Relaxed structures: PbSO3

In PbSO3, every Pb atom was replaced by Ge, Sr, Cd or Ba. Each began in the structure of PbSO3, and the atoms and the lattice relaxed within its symmetry.

CdSO3 (P21/m), unstable to distortion according to a learned potential, relaxed in PBEsol:
{"group": "P2_1/m", "cell": {"a": 4.17, "b": 5.204, "c": 6.039, "beta": 106.75}, "sites": [["Cd", "2e", 0.3465, 0.75, 0.6882], ["O", "2e", 0.43, 0.75, 0.0723], ["O", "4f", 0.1746, 0.5185, 0.3302], ["S", "2e", 0.1168, 0.75, 0.1567]]}

CdSO3 (P21/m), held on the lattice of PbSO3, relaxed in PBEsol:
{"group": "P2_1/m", "cell": {"a": 4.481, "b": 5.324, "c": 6.314, "beta": 105.79}, "sites": [["Cd", "2e", 0.4216, 0.25, 0.6841], ["O", "2e", 0.2658, 0.75, 0.8841], ["O", "4f", 0.1969, 0.0256, 0.3394], ["S", "2e", 0.088, 0.25, 0.1735]]}
